Relaxed structures from a DFT study of 3C-SiC (F-43m) with Al on 1.56% of the C sites (7.6×10²⁰ cm⁻³); periodic array of neutral dopants, at the undoped r2SCAN lattice

They can include metastable forms, forms that only their symmetry keeps from distorting, and reference structures, such as a clean host or a free molecule. Many lattices were held, and may come from another functional.

A doped cell (1 Al, 63 C and 64 Si atoms, net moment 1 μB), relaxed in r2SCAN on the undoped crystal's lattice:
128
Lattice="0 8.7134 8.7134 8.7134 0 8.7134 8.7134 8.7134 0" pbc="T T T"
Si 4.357 4.357 0.002
C 1.097 1.148 1.148
C 3.27 3.27 1.092
C 5.443 5.443 1.092
C 7.565 7.617 1.148
Si -0.002 2.205 2.205
Si 4.357 2.179 2.179
Si 2.18 4.357 2.178
Si 6.534 4.356 2.179
Si 4.357 6.533 2.178
Si 8.711 6.533 2.187
Si 6.509 8.715 2.205
Si 10.894 8.716 2.187
C 3.27 1.092 3.27
C 1.094 3.268 3.268
C 5.446 3.268 3.268
C 3.27 5.443 3.265
C 7.622 5.443 3.27
C 5.446 7.62 3.268
C 9.803 7.624 3.267
C 7.621 9.806 3.272
Si -0.002 4.33 4.33
Si 4.383 8.715 4.33
Si 4.357 0.002 4.357
Si 2.18 2.178 4.357
Si 6.534 2.179 4.356
Si 4.357 4.356 4.356
Si 8.711 4.357 4.357
Si 6.535 6.533 4.357
Si 10.893 6.534 4.358
Si 8.712 8.714 4.358
Si 6.535 10.892 4.357
C 5.443 1.092 5.443
C 3.27 3.265 5.443
C 7.622 3.27 5.443
C 1.097 5.387 5.387
C 5.449 5.443 5.443
C 9.802 5.446 5.446
C 3.327 7.617 5.387
C 7.624 7.624 5.446
C 11.981 7.625 5.446
C 5.45 9.806 5.443
C 9.803 9.803 5.446
C 7.621 11.977 5.443
Si 4.357 2.178 6.533
Si 8.711 2.187 6.533
Si 6.535 4.357 6.533
Si 10.893 4.358 6.534
Si 4.366 6.533 6.533
Si 8.713 6.535 6.535
Si 13.069 6.534 6.534
Si 6.536 8.714 6.534
Si 10.892 8.714 6.535
Si 15.239 8.716 6.533
Si 4.383 10.918 6.533
Si 8.712 10.891 6.534
Si 6.509 13.044 6.533
Si 10.894 13.061 6.533
C 7.565 1.148 7.617
C 5.446 3.268 7.62
C 9.803 3.267 7.624
C 3.327 5.387 7.617
C 7.624 5.446 7.624
C 11.981 5.446 7.625
Al 1.089 7.624 7.624
C 5.445 7.624 7.624
C 9.803 7.624 7.624
C 14.16 7.624 7.624
C 7.624 9.803 7.625
C 11.981 9.803 7.624
C 3.327 9.862 7.632
C 5.446 11.981 7.629
C 9.803 11.981 7.624
C 7.565 14.1 7.632
Si 6.509 2.205 8.715
Si 10.894 2.187 8.716
Si 4.383 4.33 8.715
Si 8.712 4.358 8.714
Si 6.536 6.534 8.714
Si 10.892 6.535 8.714
Si 15.239 6.533 8.716
Si 4.366 8.716 8.716
Si 8.713 8.714 8.714
Si 13.069 8.714 8.714
Si 6.535 10.892 8.715
Si 10.893 10.891 8.714
Si 8.711 13.061 8.716
Si 17.247 8.893 8.893
Si 11.072 15.068 8.893
C 7.621 3.272 9.806
C 5.45 5.443 9.806
C 9.803 5.446 9.803
C 7.624 7.625 9.803
C 11.981 7.624 9.803
C 5.449 9.805 9.805
C 9.802 9.803 9.803
C 14.155 9.806 9.806
C 7.622 11.978 9.805
C 11.984 11.977 9.806
C 3.327 7.632 9.862
C 9.795 14.1 9.862
Si 6.535 4.357 10.892
Si 4.383 6.533 10.918
Si 8.712 6.534 10.891
Si 6.535 8.715 10.892
Si 10.893 8.714 10.891
Si 8.711 10.892 10.892
Si 13.07 10.892 10.892
Si 10.893 13.044 10.918
C 7.621 5.443 11.977
C 5.446 7.629 11.981
C 9.803 7.624 11.981
C 7.622 9.805 11.978
C 11.984 9.806 11.977
C 9.798 11.981 11.981
C 14.159 11.981 11.981
C 11.984 14.156 11.985
Si 6.509 6.533 13.044
Si 10.893 10.918 13.044
Si 10.894 6.533 13.061
Si 8.711 8.716 13.061
Si 13.07 13.07 13.07
C 7.565 7.632 14.1
C 9.795 9.862 14.1
C 11.984 11.985 14.156
C 14.155 14.156 14.156
Si 11.072 8.893 15.068
Si 17.247 15.068 15.068
